Monoclinic Fe3Ni5 from first principles

This crystal was derived from Fe3Co5 (Pm; itself made from Co by substitution) by replacing Co by Ni.

VASP relaxed the cell in PBEsol, with PBE PAW potentials (Fe, Ni), a 500 eV cutoff, Gaussian smearing of 0.1 eV. A copy was also relaxed with the machine-learned potential MACE-MPA-0.

Computing times, on virtual CPUs of a shared server
Method | k-points | One run
PBEsol (VASP) | 9×13×5 | 2.9 min on 8 CPUs
MACE-MPA-0 | n/a | under 1 s on 1 CPU
One run is the wall time to compute the 8-atom cell from scratch, at fixed geometry with those k-points, plus any analysis of its bands, orbitals and charges, which differs between methods.

The cell's proportions changed by 32% as it relaxed. The density of states is a broadened average over interpolated bands, and can be 20% or more from the value at the Fermi level itself. The spins were started parallel, and another order may lie lower.

{"space_group": "Pm (No. 6)", "abc_angstrom": [4.274, 2.469, 8.24], "angles": [90, 100.26, 90], "sites": [["Fe", "1b", 0.1318, 0.5, 0.3735], ["Fe", "1a", 0.626, 0, 0.3705], ["Fe", "1b", 0.8696, 0.5, 0.63], ["Ni", "1a", 0.8758, 0, 0.1241], ["Ni", "1a", 0.3693, 0, 0.6262], ["Ni", "1b", 0.6255, 0.5, 0.8752], ["Ni", "1b", 0.3759, 0.5, 0.1257], ["Ni", "1a", 0.1261, 0, 0.8748]]}

At 0 K, MACE-MPA-0 finds no imaginary vibration in a supercell of 64 atoms.

Property | PBEsol | MACE-MPA-0
Formation energy (eV/atom) | −0.001 | −0.010
Spin moment per atom (μB) | 1.33 | n/a
Volume per atom (Å³) | 10.70 | 11.35
Bulk modulus (GPa) | n/a | 180
Density of states at E_F (states/eV per atom) | 1.00 | n/a

It has no band gap in PBEsol, and the states at the Fermi level are mainly Ni d and Fe d.